Ga5BP4Sb2 (Pmm2)

This crystal was derived from Ga5AlP4Sb2 (Pmm2; itself made from GaP by substitution) by replacing Al by B.

Method
We optimised the atoms and lattice with plane-wave r2SCAN in VASP, keeping the symmetry. We then ran the hybrid HSE06 (VASP) on the result. For comparison we relaxed it with PBEsol (VASP) and the machine-learned potential PET-OMat-S.

Computing times, on virtual CPUs of a shared AMD EPYC server
Method | k-points | One run
r2SCAN (VASP) | 9×3×6 | not given
PBEsol (VASP) | 9×3×6 | not given
TM (VASP) | 9×3×6 | not given
r2SCAN+D3(BJ) (GPAW) | 9×3×6 | 3.9 min on 8 CPUs
HSE06 (VASP) | 5×2×4 | not given
PET-OMat-S | n/a | under 1 s on 1 CPU
One run is the wall time to compute the 12-atom cell from scratch, at fixed geometry with those k-points, plus any analysis of its bands, orbitals and charges, which differs between methods.

Spin-orbit coupling is left out of the properties listed below, though the crystal holds Sb. The formation energy's elemental references include orthorhombic P. The density of states is a broadened average over interpolated bands, and can be 20% or more from the value at the Fermi level itself.

Properties
Property | Method and value
Band gap (eV) | r2SCAN gives 0.10, HSE06 gives 0.45, PBEsol gives 0.00
Formation energy (eV/atom) | r2SCAN gives −0.204, PBEsol gives −0.119, PET-OMat-S gives −0.126
Volume per atom (Å³) | r2SCAN gives 21.14, PBEsol gives 20.85, PET-OMat-S gives 21.67
Bulk modulus (GPa) | PET-OMat-S gives 65
Density of states within 0.4 eV of E_F (states/eV per atom) | PBEsol gives 0.08

Stability
At 0 K, PET-OMat-S finds no imaginary vibration in a supercell of 48 atoms.

Structure
data_Ga5BP4Sb2
_symmetry_space_group_name_H-M 'Pmm2'
_symmetry_Int_Tables_number 25
_cell_length_a 3.901
_cell_length_b 11.821
_cell_length_c 5.502
_cell_angle_alpha 90
_cell_angle_beta 90
_cell_angle_gamma 90
loop_
_atom_site_label
_atom_site_fract_x
_atom_site_fract_y
_atom_site_fract_z
B1 0 0.5 0.9893
P1 0 0 0.7648
P2 0 0.365 0.7654
P3 0.5 0.5 0.193
Ga1 0 0.1815 0.9689
Ga2 0.5 0 0.529
Ga3 0.5 0.3644 0.511
Sb1 0.5 0.1786 0.2666